Relaxed structures: TiNiSi4

In TiNiSi4, every Ti atom was replaced by Nb or Ta. Each began in the structure of TiNiSi4, and the atoms and the lattice relaxed within its symmetry.

TiNiSi4 (F222), unstable to distortion according to a learned potential, relaxed in PBE (VASP):
{"group": "F222", "cell": {"a": 4.689, "b": 7.954, "c": 8.624}, "sites": [["Ni", "4b", 0, 0, 0.5], ["Si", "8f", 0, 0.1701, 0], ["Si", "8i", 0.25, 0.0843, 0.25], ["Ti", "4d", 0.25, 0.25, 0.75]]}
